Relaxed structures: MoReS3Te

In MoReS3Te, every Mo atom was replaced by V or W. Each began in the structure of MoReS3Te, and the atoms and the lattice relaxed within its symmetry.

MoReS3Te (P3m1), relaxed in r2SCAN+D3(BJ):
{"group": "P3m1", "cell": {"a": 3.199, "c": 12.963}, "sites": [["Mo", "1b", "1/3", "2/3", 0.742], ["Re", "1c", "2/3", "1/3", 0.2743], ["S", "1b", "1/3", "2/3", 0.386], ["S", "1c", "2/3", "1/3", 0.6227], ["S", "1c", "2/3", "1/3", 0.8613], ["Te", "1b", "1/3", "2/3", 0.1137]]}

MoReS3Te (P3m1), relaxed in rVV10:
{"group": "P3m1", "cell": {"a": 3.251, "c": 13.084}, "sites": [["Mo", "1b", "1/3", "2/3", 0.7413], ["Re", "1c", "2/3", "1/3", 0.2753], ["S", "1b", "1/3", "2/3", 0.388], ["S", "1c", "2/3", "1/3", 0.6216], ["S", "1c", "2/3", "1/3", 0.8612], ["Te", "1b", "1/3", "2/3", 0.1126]]}

MoReS3Te (P3m1), relaxed in r2SCAN+D3(BJ)-ATM:
{"group": "P3m1", "cell": {"a": 3.205, "c": 13.084}, "sites": [["Mo", "1b", "1/3", "2/3", 0.7422], ["Re", "1c", "2/3", "1/3", 0.2739], ["S", "1b", "1/3", "2/3", 0.3845], ["S", "1c", "2/3", "1/3", 0.6241], ["S", "1c", "2/3", "1/3", 0.8604], ["Te", "1b", "1/3", "2/3", 0.1149]]}

MoReS3Te (P3m1), relaxed in HSE06+D3(BJ):
{"group": "P3m1", "cell": {"a": 3.131, "c": 12.522}, "sites": [["Mo", "1b", "1/3", "2/3", 0.7427], ["Re", "1c", "2/3", "1/3", 0.274], ["S", "1b", "1/3", "2/3", 0.3909], ["S", "1c", "2/3", "1/3", 0.6193], ["S", "1c", "2/3", "1/3", 0.8662], ["Te", "1b", "1/3", "2/3", 0.1069]]}

VReS3Te (P3m1), relaxed in r2SCAN+D3(BJ):
{"group": "P3m1", "cell": {"a": 3.212, "c": 12.285}, "sites": [["Re", "1c", "2/3", "1/3", 0.2692], ["S", "1b", "1/3", "2/3", 0.3875], ["S", "1c", "2/3", "1/3", 0.629], ["S", "1c", "2/3", "1/3", 0.8639], ["Te", "1b", "1/3", "2/3", 0.1038], ["V", "1b", "1/3", "2/3", 0.7466]]}

VReS3Te (P3m1), relaxed in rVV10:
{"group": "P3m1", "cell": {"a": 3.268, "c": 12.42}, "sites": [["Re", "1c", "2/3", "1/3", 0.2701], ["S", "1b", "1/3", "2/3", 0.389], ["S", "1c", "2/3", "1/3", 0.6281], ["S", "1c", "2/3", "1/3", 0.8635], ["Te", "1b", "1/3", "2/3", 0.1032], ["V", "1b", "1/3", "2/3", 0.746]]}

VReS3Te (P3m1), relaxed in r2SCAN+D3(BJ)-ATM:
{"group": "P3m1", "cell": {"a": 3.218, "c": 12.376}, "sites": [["Re", "1c", "2/3", "1/3", 0.269], ["S", "1b", "1/3", "2/3", 0.3862], ["S", "1c", "2/3", "1/3", 0.63], ["S", "1c", "2/3", "1/3", 0.8633], ["Te", "1b", "1/3", "2/3", 0.1048], ["V", "1b", "1/3", "2/3", 0.7468]]}

VReS3Te (P3m1), relaxed in HSE06+D3(BJ):
{"group": "P3m1", "cell": {"a": 3.132, "c": 11.858}, "sites": [["Re", "1c", "2/3", "1/3", 0.2688], ["S", "1b", "1/3", "2/3", 0.3937], ["S", "1c", "2/3", "1/3", 0.626], ["S", "1c", "2/3", "1/3", 0.8681], ["Te", "1b", "1/3", "2/3", 0.0959], ["V", "1b", "1/3", "2/3", 0.7476]]}

WReS3Te (P3m1), relaxed in r2SCAN+D3(BJ):
{"group": "P3m1", "cell": {"a": 3.195, "c": 13.061}, "sites": [["Re", "1c", "2/3", "1/3", 0.2751], ["S", "1b", "1/3", "2/3", 0.3861], ["S", "1c", "2/3", "1/3", 0.6223], ["S", "1c", "2/3", "1/3", 0.8601], ["Te", "1b", "1/3", "2/3", 0.1151], ["W", "1b", "1/3", "2/3", 0.7412]]}

WReS3Te (P3m1), relaxed in rVV10:
{"group": "P3m1", "cell": {"a": 3.246, "c": 13.177}, "sites": [["Re", "1c", "2/3", "1/3", 0.2761], ["S", "1b", "1/3", "2/3", 0.3881], ["S", "1c", "2/3", "1/3", 0.6211], ["S", "1c", "2/3", "1/3", 0.8602], ["Te", "1b", "1/3", "2/3", 0.114], ["W", "1b", "1/3", "2/3", 0.7406]]}

WReS3Te (P3m1), relaxed in r2SCAN+D3(BJ)-ATM:
{"group": "P3m1", "cell": {"a": 3.201, "c": 13.182}, "sites": [["Re", "1c", "2/3", "1/3", 0.2748], ["S", "1b", "1/3", "2/3", 0.3846], ["S", "1c", "2/3", "1/3", 0.6236], ["S", "1c", "2/3", "1/3", 0.8591], ["Te", "1b", "1/3", "2/3", 0.1165], ["W", "1b", "1/3", "2/3", 0.7414]]}

WReS3Te (P3m1), relaxed in HSE06+D3(BJ):
{"group": "P3m1", "cell": {"a": 3.134, "c": 12.58}, "sites": [["Re", "1c", "2/3", "1/3", 0.2748], ["S", "1b", "1/3", "2/3", 0.3909], ["S", "1c", "2/3", "1/3", 0.6181], ["S", "1c", "2/3", "1/3", 0.8658], ["Te", "1b", "1/3", "2/3", 0.1085], ["W", "1b", "1/3", "2/3", 0.742]]}

VReS3Te (P3m1), held on the lattice of MoReS3Te, spin-polarized, relaxed in r2SCAN+D3(BJ):
{"group": "P3m1", "cell": {"a": 3.199, "c": 12.962}, "sites": [["Re", "1c", "2/3", "1/3", 0.2705], ["S", "1b", "1/3", "2/3", 0.383], ["S", "1c", "2/3", "1/3", 0.6319], ["S", "1c", "2/3", "1/3", 0.8586], ["Te", "1b", "1/3", "2/3", 0.111], ["V", "1b", "1/3", "2/3", 0.7451]]}

VReS3Te (P3m1), held on the lattice of MoReS3Te, spin-polarized, relaxed in rVV10:
{"group": "P3m1", "cell": {"a": 3.251, "c": 13.084}, "sites": [["Re", "1c", "2/3", "1/3", 0.2712], ["S", "1b", "1/3", "2/3", 0.385], ["S", "1c", "2/3", "1/3", 0.6315], ["S", "1c", "2/3", "1/3", 0.8583], ["Te", "1b", "1/3", "2/3", 0.1092], ["V", "1b", "1/3", "2/3", 0.7448]]}

VReS3Te (P3m1), held on the lattice of MoReS3Te, spin-polarized, relaxed in r2SCAN+D3(BJ)-ATM:
{"group": "P3m1", "cell": {"a": 3.205, "c": 13.084}, "sites": [["Re", "1c", "2/3", "1/3", 0.2698], ["S", "1b", "1/3", "2/3", 0.3811], ["S", "1c", "2/3", "1/3", 0.6335], ["S", "1c", "2/3", "1/3", 0.8581], ["Te", "1b", "1/3", "2/3", 0.1119], ["V", "1b", "1/3", "2/3", 0.7456]]}

VReS3Te (P3m1), held on the lattice of MoReS3Te, spin-polarized, relaxed in HSE06+D3(BJ):
{"group": "P3m1", "cell": {"a": 3.131, "c": 12.516}, "sites": [["Re", "1c", "2/3", "1/3", 0.2701], ["S", "1b", "1/3", "2/3", 0.3877], ["S", "1c", "2/3", "1/3", 0.6287], ["S", "1c", "2/3", "1/3", 0.8627], ["Te", "1b", "1/3", "2/3", 0.105], ["V", "1b", "1/3", "2/3", 0.7458]]}
